Relaxed structures: YZr2N3

In YZr2N3, every Zr atom was replaced by Ti, Sn or Hf. Each began in the structure of YZr2N3, and the atoms and the lattice relaxed within its symmetry.

YZr2N3 (I4/mmm), relaxed in r2SCAN (VASP):
{"group": "I4/mmm", "cell": {"a": 3.312, "c": 14.018}, "sites": [["N", "2b", 0, 0, 0.5], ["N", "4e", 0, 0, 0.1711], ["Y", "2a", 0, 0, 0], ["Zr", "4e", 0, 0, 0.3321]]}

YZr2N3 (I4/mmm), relaxed in PBEsol (VASP):
{"group": "I4/mmm", "cell": {"a": 3.286, "c": 13.901}, "sites": [["N", "2b", 0, 0, 0.5], ["N", "4e", 0, 0, 0.171], ["Y", "2a", 0, 0, 0], ["Zr", "4e", 0, 0, 0.3326]]}

YZr2N3 (I4/mmm), relaxed in LAK (VASP):
{"group": "I4/mmm", "cell": {"a": 3.341, "c": 14.153}, "sites": [["N", "2b", 0, 0, 0.5], ["N", "4e", 0, 0, 0.1709], ["Y", "2a", 0, 0, 0], ["Zr", "4e", 0, 0, 0.3315]]}

YZr2N3 (I4/mmm), relaxed in OFR2 (VASP):
{"group": "I4/mmm", "cell": {"a": 3.297, "c": 13.947}, "sites": [["N", "2b", 0, 0, 0.5], ["N", "4e", 0, 0, 0.1709], ["Y", "2a", 0, 0, 0], ["Zr", "4e", 0, 0, 0.3324]]}

YTi2N3 (I4/mmm), relaxed in PBEsol (VASP):
{"group": "I4/mmm", "cell": {"a": 3.167, "c": 13.181}, "sites": [["N", "2b", 0, 0, 0.5], ["N", "4e", 0, 0, 0.1763], ["Ti", "4e", 0, 0, 0.328], ["Y", "2a", 0, 0, 0]]}

YTi2N3 (I4/mmm), relaxed in OFR2 (VASP):
{"group": "I4/mmm", "cell": {"a": 3.177, "c": 13.231}, "sites": [["N", "2b", 0, 0, 0.5], ["N", "4e", 0, 0, 0.1763], ["Ti", "4e", 0, 0, 0.3279], ["Y", "2a", 0, 0, 0]]}

YSn2N3 (I4/mmm), unstable to distortion according to a learned potential, relaxed in PBEsol (VASP):
{"group": "I4/mmm", "cell": {"a": 3.395, "c": 14.79}, "sites": [["N", "2b", 0, 0, 0.5], ["N", "4e", 0, 0, 0.1656], ["Sn", "4e", 0, 0, 0.3339], ["Y", "2a", 0, 0, 0]]}

YSn2N3 (I4/mmm), unstable to distortion according to a learned potential, relaxed in OFR2 (VASP):
{"group": "I4/mmm", "cell": {"a": 3.403, "c": 14.805}, "sites": [["N", "2b", 0, 0, 0.5], ["N", "4e", 0, 0, 0.1659], ["Sn", "4e", 0, 0, 0.3337], ["Y", "2a", 0, 0, 0]]}

YHf2N3 (I4/mmm), relaxed in PBEsol (VASP):
{"group": "I4/mmm", "cell": {"a": 3.256, "c": 13.747}, "sites": [["Hf", "4e", 0, 0, 0.3338], ["N", "2b", 0, 0, 0.5], ["N", "4e", 0, 0, 0.173], ["Y", "2a", 0, 0, 0]]}

YHf2N3 (I4/mmm), relaxed in LAK (VASP):
{"group": "I4/mmm", "cell": {"a": 3.305, "c": 13.931}, "sites": [["Hf", "4e", 0, 0, 0.3336], ["N", "2b", 0, 0, 0.5], ["N", "4e", 0, 0, 0.1741], ["Y", "2a", 0, 0, 0]]}

YHf2N3 (I4/mmm), relaxed in OFR2 (VASP):
{"group": "I4/mmm", "cell": {"a": 3.264, "c": 13.775}, "sites": [["Hf", "4e", 0, 0, 0.3339], ["N", "2b", 0, 0, 0.5], ["N", "4e", 0, 0, 0.1734], ["Y", "2a", 0, 0, 0]]}

YTi2N3 (I4/mmm), held on the lattice of YZr2N3, relaxed in r2SCAN (VASP):
{"group": "I4/mmm", "cell": {"a": 3.312, "c": 14.018}, "sites": [["N", "2b", 0, 0, 0.5], ["N", "4e", 0, 0, 0.1785], ["Ti", "4e", 0, 0, 0.3223], ["Y", "2a", 0, 0, 0]]}

YTi2N3 (I4/mmm), held on the lattice of YZr2N3, relaxed in PBEsol (VASP):
{"group": "I4/mmm", "cell": {"a": 3.286, "c": 13.901}, "sites": [["N", "2b", 0, 0, 0.5], ["N", "4e", 0, 0, 0.1782], ["Ti", "4e", 0, 0, 0.3229], ["Y", "2a", 0, 0, 0]]}

YTi2N3 (I4/mmm), held on the lattice of YZr2N3, relaxed in OFR2 (VASP):
{"group": "I4/mmm", "cell": {"a": 3.297, "c": 13.947}, "sites": [["N", "2b", 0, 0, 0.5], ["N", "4e", 0, 0, 0.1782], ["Ti", "4e", 0, 0, 0.3228], ["Y", "2a", 0, 0, 0]]}
